Crystal record: NaAc2FeSe6 (Fm-3m)

This crystal was modelled from NaAc2FeO6 (Fm-3m) by replacing O by Se.

Method
The geometry is from r2SCAN (our DFT code, 590 eV cutoff) under symmetry constraints. Single-point runs followed with the hybrid HSE06 (our DFT code). Values from PBEsol (our DFT code) follow a separate relaxation.

Computing times, on virtual CPUs of a shared AMD EPYC server
Method | k-points | One run
r2SCAN (our DFT code) | 6×6×6 | 56 s on 2 CPUs
r2SCAN (VASP) | 6×6×6 | not given
PBEsol (our DFT code) | 6×6×6 | 75 s on 1 CPU
r2SCAN+rVV10 (our DFT code) | 6×6×6 | 35 s on 2 CPUs
HISS (our DFT code) | 3×3×3 | 71 s on 6 CPUs
HSE06 (our DFT code) | 6×6×6 | 97 s on 16 CPUs
One run is the wall time to compute the 10-atom cell from scratch, at fixed geometry with those k-points, plus any analysis of its bands, orbitals and charges, which differs between methods.

A machine-learned potential finds that this structure, once disturbed, distorts and gains at least 148 meV per atom. r2SCAN tends to overstate a metal's moments. HSE06 tends to make a metal's bands too wide and its moments too large, so a GGA is often nearer to measurement. The density of states is a broadened average over interpolated bands, and can be 20% or more from the value at the Fermi level itself. Bulk NaAc2FeSe6 was computed with parallel spins. At its relaxed geometry under PBEsol, the lower of two antiparallel starts ends about 15 meV per magnetic atom higher, and no other order was tried. That test may not hold for r2SCAN, which finds much larger moments.

Properties
Property | r2SCAN | HSE06 | PBEsol
Formation energy (eV/atom) | −1.215 | n/a | −1.024
Spin moment per atom (μB) | 0.32 | 0.32 | 0.24
Volume per atom (Å³) | 25.12 | n/a | 23.66
Density of states at E_F (states/eV per atom) | 0.41 | 0.27 | 0.77
Highest phonon at Γ (cm⁻¹) | n/a | n/a | 316

It has no band gap in r2SCAN, and the states at the Fermi level are mainly Se p and Fe d. It has none in HSE06 either.

Stability
At 0 K, PBEsol finds it unstable, with imaginary vibration at the zone centre (down to 70i cm⁻¹).

Structure
The crystal is cubic (Fm-3m). Its primitive cell in POSCAR format:
NaAc2FeSe6
1.0
0 5.0083 5.0083
5.0083 0 5.0083
5.0083 5.0083 0
Se Na Fe Ac
6 1 1 2
Direct
0.7389 0.2611 0.2611
0.2611 0.7389 0.7389
0.2611 0.7389 0.2611
0.7389 0.2611 0.7389
0.2611 0.2611 0.7389
0.7389 0.7389 0.2611
0 0 0
0.5 0.5 0.5
0.25 0.25 0.25
0.75 0.75 0.75